Relaxed structures: Sc3Se2

In Sc3Se2, one Sc atom in 24 (site 2 of 3) was replaced by Zr, In or W. All runs used one cell of 40 atoms, in which the atoms and the lattice relaxed.

Sc3Se2 (Pnma), relaxed in r2SCAN:
{"group": "Pnma", "cell": {"a": 10.464, "b": 3.696, "c": 10.332}, "sites": [["Sc", "4c", 0.0448, 0.75, 0.1259], ["Sc", "4c", 0.124, 0.25, 0.5665], ["Sc", "4c", 0.2111, 0.75, 0.7986], ["Se", "4c", 0.0284, 0.25, 0.3223], ["Se", "4c", 0.1941, 0.25, 0.0001]]}

Sc3Se2 (Pnma), relaxed in PBEsol:
{"group": "Pnma", "cell": {"a": 10.347, "b": 3.65, "c": 10.219}, "sites": [["Sc", "4c", 0.0456, 0.75, 0.1252], ["Sc", "4c", 0.1225, 0.25, 0.5649], ["Sc", "4c", 0.2125, 0.75, 0.7964], ["Se", "4c", 0.028, 0.25, 0.3199], ["Se", "4c", 0.1935, 0.25, 0.9976]]}

Zr substituting for Sc (site 2 of 3) in Sc3Se2 (Pnma), 1 in 24, relaxed in r2SCAN:
40
Lattice="0 -7.3889 0 10.485 0 0.0017 0.0017 3.6945 10.3049" pbc="T T T"
Se 2.036 -4.629 0.025
Se 2.036 -0.913 0.025
Sc 3.945 -6.465 0.692
Sc 3.933 -2.771 0.661
Sc 0.461 -6.465 1.304
Sc 0.471 -2.771 1.305
Se 5.541 -4.613 1.827
Se 5.541 -0.929 1.827
Sc 8.272 -4.616 2.074
Sc 8.272 -0.926 2.074
Sc 3.03 -4.623 3.078
Sc 3.03 -0.919 3.078
Se 0.297 -4.617 3.327
Se 0.297 -0.925 3.327
Sc 5.708 -2.771 3.856
Sc 5.708 0.924 3.852
Sc 9.174 -2.771 4.461
Sc 9.178 0.924 4.465
Se 7.274 -4.617 5.144
Se 7.274 -0.925 5.144
Se 3.206 -2.771 5.155
Se 3.214 0.924 5.168
Sc 1.304 -4.625 5.857
Sc 1.304 -0.916 5.857
Sc 4.769 -4.617 6.46
Sc 4.769 -0.924 6.46
Se 10.18 -2.771 6.981
Se 10.154 0.924 6.972
Sc 7.454 -2.771 7.229
Sc 7.452 0.924 7.227
Sc 2.219 -2.771 8.237
Zr 2.219 0.924 8.193
Se 4.948 -2.771 8.483
Se 4.962 0.924 8.475
Sc 10.037 -0.913 8.999
Sc 10.037 2.76 8.999
Sc 6.556 -0.928 9.618
Sc 6.556 2.775 9.618
Se 8.461 -2.771 10.299
Se 8.457 0.924 10.295

Zr substituting for Sc (site 2 of 3) in Sc3Se2 (Pnma), 1 in 24, relaxed in PBEsol:
40
Lattice="0 -7.2981 0 10.3666 0 0.0043 0.0044 3.6491 10.1928" pbc="T T T"
Se 8.37 -6.386 0.022
Se 8.364 -2.737 0.018
Sc 3.908 -2.737 0.641
Sc 3.918 -6.386 0.67
Sc 0.465 -6.386 1.281
Sc 0.477 -2.737 1.278
Se 5.476 -4.556 1.835
Se 5.476 -0.917 1.835
Sc 8.164 -4.559 2.078
Sc 8.164 -0.914 2.078
Sc 2.981 -4.566 3.021
Sc 2.981 -0.907 3.021
Se 0.289 -4.56 3.264
Se 0.289 -0.914 3.264
Sc 5.654 -2.737 3.823
Sc 5.651 0.912 3.822
Sc 9.087 -2.737 4.433
Sc 9.091 0.912 4.436
Se 7.186 -4.561 5.118
Se 3.177 -2.737 5.07
Se 7.186 -0.913 5.118
Se 3.178 0.912 5.095
Sc 1.273 -4.561 5.772
Sc 1.273 -0.913 5.772
Sc 4.706 -4.56 6.386
Sc 4.706 -0.913 6.386
Se 10.068 -2.737 6.932
Se 10.052 0.912 6.923
Sc 7.386 -2.737 7.176
Sc 7.385 0.912 7.174
Sc 2.208 -2.737 8.123
Zr 2.211 0.912 8.083
Se 4.898 -2.737 8.369
Se 4.913 0.912 8.362
Sc 9.918 -0.902 8.911
Sc 9.918 2.726 8.911
Sc 6.47 -0.917 9.533
Sc 6.47 2.742 9.533
Se 2.015 -0.921 10.187
Se 2.015 2.746 10.187

In substituting for Sc (site 2 of 3) in Sc3Se2 (Pnma), 1 in 24, relaxed in r2SCAN:
40
Lattice="0 -7.3645 0 10.5671 0 0.0568 0.0562 3.6822 10.3915" pbc="T T T"
Se 8.562 -2.762 0.054
Se 2.154 -4.68 0.288
Se 2.154 -0.844 0.288
Sc 4.064 -6.444 0.72
Sc 3.99 -2.762 0.714
Sc 0.454 -6.444 1.322
Sc 0.502 -2.762 1.296
Se 5.639 -4.586 1.866
Se 5.639 -0.938 1.866
Sc 8.367 -4.596 2.119
Sc 8.367 -0.927 2.119
Sc 3.077 -4.577 3.111
Sc 3.077 -0.946 3.111
Se 0.316 -4.594 3.373
Se 0.316 -0.93 3.373
Sc 5.732 -2.762 3.921
Sc 5.78 0.921 3.884
Sc 9.215 0.921 4.487
Sc 9.264 -2.762 4.555
Se 3.279 0.921 5.078
Se 7.316 -4.586 5.193
Se 7.316 -0.937 5.193
Se 3.235 -2.762 5.288
Sc 1.335 -4.668 5.92
Sc 1.335 -0.855 5.92
Sc 4.811 -4.642 6.538
Sc 4.811 -0.882 6.538
Se 10.058 0.921 6.955
Se 10.312 -2.762 7.067
Sc 7.55 -2.762 7.29
Sc 7.454 0.921 7.25
In 2.136 0.921 8.275
Sc 2.273 -2.762 8.366
Se 5.046 -2.762 8.562
Se 5.116 0.921 8.636
Sc 10.177 -0.884 9.088
Sc 10.177 2.725 9.088
Sc 6.7 -0.925 9.722
Sc 6.7 2.766 9.722
Se 8.611 -2.762 10.418

In substituting for Sc (site 2 of 3) in Sc3Se2 (Pnma), 1 in 24, relaxed in PBEsol:
40
Lattice="0 -7.2694 0 10.4329 0 0.0358 0.0354 3.6347 10.2835" pbc="T T T"
Se 8.467 -6.361 0.038
Se 8.472 -2.726 0.072
Se 2.083 -4.616 0.227
Se 2.083 -0.836 0.227
Sc 4.004 -6.361 0.673
Sc 3.935 -2.726 0.66
Sc 0.452 -6.361 1.33
Sc 0.491 -2.726 1.307
Se 5.542 -4.525 1.851
Se 5.542 -0.927 1.851
Sc 8.235 -4.539 2.114
Sc 8.235 -0.913 2.114
Sc 3.007 -4.514 3.033
Sc 3.007 -0.938 3.033
Se 0.296 -4.534 3.325
Se 0.296 -0.918 3.325
Sc 5.712 0.909 3.833
Sc 5.66 -2.726 3.87
Sc 9.146 -2.726 4.519
Sc 9.1 0.909 4.456
Se 3.238 0.909 4.969
Se 7.2 -4.526 5.163
Se 3.197 -2.726 5.175
Se 7.2 -0.926 5.163
Sc 1.299 -4.606 5.836
Sc 1.299 -0.846 5.836
Sc 4.72 -4.585 6.457
Sc 4.72 -0.868 6.457
Se 9.935 0.909 6.908
Se 10.183 -2.726 7.012
Sc 7.463 -2.726 7.236
Sc 7.367 0.909 7.189
In 2.188 0.909 8.113
Sc 2.247 -2.726 8.245
Se 4.972 -2.726 8.437
Se 5.052 0.909 8.516
Sc 10.038 -0.872 8.993
Sc 10.038 2.69 8.993
Sc 6.587 -0.918 9.632
Sc 6.587 2.736 9.632

W substituting for Sc (site 2 of 3) in Sc3Se2 (Pnma), 1 in 24, relaxed in r2SCAN:
40
Lattice="0 -7.356 0 10.4481 0 -0.0439 -0.0437 3.678 10.3091" pbc="T T T"
Se 2.048 -4.622 0.033
Se 2.048 -0.895 0.033
Sc 3.954 -6.437 0.648
Sc 3.891 -2.759 0.621
Sc 0.457 -6.437 1.3
Sc 0.469 -2.759 1.316
Se 5.529 -4.58 1.792
Se 5.529 -0.937 1.792
Sc 8.25 -4.598 2.023
Sc 8.25 -0.919 2.023
Sc 3.011 -4.57 3.001
Sc 3.011 -0.947 3.001
Se 0.305 -4.603 3.358
Se 0.305 -0.914 3.358
Sc 5.665 -2.759 3.843
Sc 5.754 0.92 3.786
Sc 9.139 -2.759 4.424
Sc 9.139 0.92 4.448
Se 3.319 0.92 4.915
Se 7.231 -4.584 5.125
Se 7.231 -0.933 5.125
Se 3.158 -2.759 5.17
Sc 1.372 -4.808 5.956
Sc 1.372 -0.709 5.956
Sc 4.707 -4.632 6.448
Sc 4.707 -0.885 6.448
Se 10.195 -2.759 6.912
Se 9.994 0.92 6.961
Sc 7.4 -2.759 7.207
Sc 7.351 0.92 7.217
Sc 2.186 -2.759 8.266
W 1.877 0.92 8.348
Se 4.711 0.92 8.449
Se 4.891 -2.759 8.451
Sc 9.994 -0.878 8.964
Sc 9.994 2.717 8.964
Sc 6.451 -0.872 9.568
Sc 6.451 2.711 9.568
Se 8.373 -2.759 10.23
Se 8.367 0.92 10.257

W substituting for Sc (site 2 of 3) in Sc3Se2 (Pnma), 1 in 24, relaxed in PBEsol:
40
Lattice="0 -7.2675 0 10.3155 0 -0.0443 -0.0439 3.6337 10.1997" pbc="T T T"
Se 2.022 -4.564 0.003
Se 8.31 -2.725 -0.035
Se 2.022 -0.886 0.003
Sc 3.924 -6.359 0.63
Sc 3.863 -2.725 0.605
Sc 0.455 -6.359 1.279
Sc 0.475 -2.725 1.288
Se 5.458 -4.522 1.798
Se 5.458 -0.929 1.798
Sc 8.134 -4.545 2.024
Sc 8.134 -0.905 2.024
Sc 2.96 -4.517 2.948
Sc 2.96 -0.934 2.948
Se 0.296 -4.545 3.296
Se 0.296 -0.905 3.296
Sc 5.606 -2.725 3.81
Sc 5.683 0.908 3.757
Sc 9.035 -2.725 4.394
Sc 9.035 0.908 4.418
Se 3.262 0.908 4.851
Se 7.129 -4.532 5.11
Se 3.122 -2.725 5.07
Se 7.129 -0.919 5.11
Sc 1.336 -4.713 5.858
Sc 1.336 -0.738 5.858
Sc 4.621 -4.576 6.372
Sc 4.621 -0.875 6.372
Se 10.053 -2.725 6.861
Se 9.907 0.908 6.91
Sc 7.32 -2.725 7.159
Sc 7.276 0.908 7.17
Sc 2.168 -2.725 8.151
W 1.911 0.908 8.245
Se 4.832 -2.725 8.336
Se 4.637 0.908 8.338
Sc 9.859 -0.878 8.873
Sc 9.859 2.695 8.873
Sc 6.35 -0.861 9.483
Sc 6.35 2.678 9.483
Se 8.266 -2.725 10.142
